Relaxed structures: HfNbSeSTe2

A uniaxial stress strained a sheet of HfNbSeSTe2 in its plane, at right angles to a shortest lattice vector. Positive strain is tensile. The atoms and the rest of the lattice relaxed, so that the only stress is the imposed one.

A sheet of HfNbSeSTe2, +1.2% uniaxial strain in its plane, at right angles to a shortest lattice vector, relaxed in PBEsol:
12
Lattice="0 7.155 0 -6.3104 -3.5775 0 0 0 16.7158" pbc="T T F"
Te -2.056 0.001 6.442
Te -2.056 3.576 6.442
Se -5.266 1.789 6.767
S -5.277 -1.789 6.998
Hf -3.155 -1.789 8.358
Nb 0 0 8.358
Hf -3.155 1.789 8.358
Nb 0 3.577 8.358
S -1.034 5.366 9.718
Se -1.044 1.789 9.949
Te -4.255 0.001 10.274
Te -4.255 3.576 10.274

A sheet of HfNbSeSTe2, +2.4% uniaxial strain in its plane, at right angles to a shortest lattice vector, relaxed in PBEsol:
12
Lattice="0 7.1309 0 -6.3852 -3.5654 0 0 0 16.7158" pbc="T T F"
Te -2.07 0.001 6.447
Te -2.07 3.564 6.447
Se -5.32 1.783 6.776
S -5.33 -1.783 7.007
Hf -3.193 -1.783 8.358
Nb 0 0 8.358
Hf -3.193 1.783 8.358
Nb 0 3.565 8.358
S -1.055 5.348 9.709
Se -1.065 1.783 9.939
Te -4.315 0.001 10.269
Te -4.315 3.564 10.269

A sheet of HfNbSeSTe2, +4.8% uniaxial strain in its plane, at right angles to a shortest lattice vector, relaxed in PBEsol:
12
Lattice="0 7.0891 0 -6.5348 -3.5445 0 0 0 16.7158" pbc="T T F"
Te -2.1 0.002 6.457
Te -2.1 3.543 6.457
Se -5.431 1.772 6.796
S -5.44 -1.772 7.025
Hf -3.267 -1.772 8.358
Nb 0 0 8.358
Hf -3.267 1.772 8.358
Nb 0 3.545 8.358
S -1.095 5.317 9.691
Se -1.104 1.772 9.92
Te -4.435 0.002 10.258
Te -4.435 3.543 10.258

A sheet of HfNbSeSTe2, +4.8% uniaxial strain in its plane, at right angles to a shortest lattice vector, other dimensions held, relaxed in PBEsol:
12
Lattice="0 7.1809 0 -6.5348 -3.5904 0 0 0 16.7158" pbc="T T F"
Te -2.109 0.002 6.469
Te -2.109 3.588 6.469
Se -5.438 1.795 6.806
S -5.448 -1.795 7.036
Hf -3.267 -1.795 8.358
Nb 0 0 8.358
Hf -3.267 1.795 8.358
Nb 0 3.59 8.358
S -1.087 5.386 9.68
Se -1.097 1.795 9.91
Te -4.426 0.002 10.246
Te -4.426 3.588 10.246
